Relaxed structures: Pb2SbVO6

In Pb2SbVO6, every V atom was replaced by P or Nb. Each began in the structure of Pb2SbVO6, and the atoms and the lattice relaxed within its symmetry.

Pb2SbNbO6 (Pmm2), held on the lattice of Pb2SbVO6, relaxed in PBEsol (VASP) (doubtful: a control may not isolate what it is meant to, or may not be quite as described):
{"group": "Pmm2", "cell": {"a": 3.983, "b": 7.794, "c": 4.644}, "sites": [["Nb", "1c", 0.5, 0, 0.4139], ["O", "1a", 0, 0, 0.4961], ["O", "1b", 0, 0.5, 0.5428], ["O", "1c", 0.5, 0, 0.0253], ["O", "1d", 0.5, 0.5, 0.8687], ["O", "2h", 0.5, 0.2319, 0.5461], ["Pb", "2g", 0, 0.2717, 0.8785], ["Sb", "1d", 0.5, 0.5, 0.4238]]}
